Relaxed structures: Hf3TiN4

One point defect at a time was put into Hf3TiN4: N vacancy (next to 5 Hf and 1 Ti); Hf vacancy (site 1 of 3). The perfect cell has 32 atoms. Its lattice was held, and the atoms relaxed.

Hf3TiN4 (Pmm2), relaxed in PBE (VASP):
{"group": "Pmm2", "cell": {"a": 3.108, "b": 5.373, "c": 5.374}, "sites": [["Hf", "1a", 0, 0, 0.6671], ["Hf", "1b", 0, 0.5, 0.3317], ["Hf", "1d", 0.5, 0.5, 0.8355], ["N", "2g", 0, 0.2456, 0.0031], ["N", "2h", 0.5, 0.2474, 0.497], ["Ti", "1c", 0.5, 0, 0.1655]]}

A neutral N vacancy (next to 5 Hf and 1 Ti) in Hf3TiN4 (Pmm2), 32-atom cell, relaxed in PBE (VASP):
31
Lattice="0 5.3731 5.3741 0 -5.3731 5.3741 6.2165 -5.3731 0" pbc="T T T"
Hf 3.101 -2.707 1.788
N 4.678 -6.703 2.672
N 4.66 -4.046 2.674
N 1.554 -1.334 2.67
Hf 3.128 -5.362 3.611
Hf 0.007 0.01 3.575
Hf 3.101 0.01 3.575
Hf 4.645 -8.043 4.482
Hf 1.554 -2.689 4.504
Hf 4.68 -2.67 4.482
Hf 1.554 2.684 4.515
N 6.211 -9.426 5.388
N 3.113 -6.689 5.417
N 3.113 -4.053 5.388
N 6.214 -4.051 5.383
N 0.004 -1.319 5.381
N 3.104 -1.319 5.381
N 6.212 -1.315 5.417
N 3.111 1.322 5.383
Ti 1.554 -5.356 6.244
Ti 1.554 0.042 6.209
Ti 4.684 -5.395 6.278
Ti 4.641 -0.022 6.278
Hf 6.188 -8.075 7.139
Hf 3.137 -2.702 7.139
Hf 0.007 2.666 7.162
N 4.647 -6.703 8.046
N 1.554 -3.984 8.044
N 4.664 -4.046 8.048
N 1.554 1.248 8.043
Hf 6.197 -5.362 8.985

A neutral Hf vacancy (site 1 of 3) in Hf3TiN4 (Pmm2), 32-atom cell, relaxed in PBE (VASP):
{"group": "Fmm2", "cell": {"a": 10.746, "b": 12.433, "c": 10.748}, "sites": [["Hf", "4a", 0, 0, 0.4154], ["Hf", "8b", 0.25, 0.25, 0.0868], ["Hf", "8c", 0, 0.1189, 0.6723], ["Hf", "8c", 0, 0.1263, 0.163], ["Hf", "8c", 0, 0.2466, 0.9182], ["Hf", "8d", 0.2442, 0, 0.0765], ["N", "8d", 0.1248, 0, 0.2477], ["N", "8d", 0.1326, 0, 0.7451], ["N", "16e", 0.1256, 0.1256, 0.4985], ["N", "16e", 0.1262, 0.2475, 0.7536], ["N", "16e", 0.1284, 0.1307, 0.0019], ["Ti", "16e", 0.2461, 0.1212, 0.8334]]}
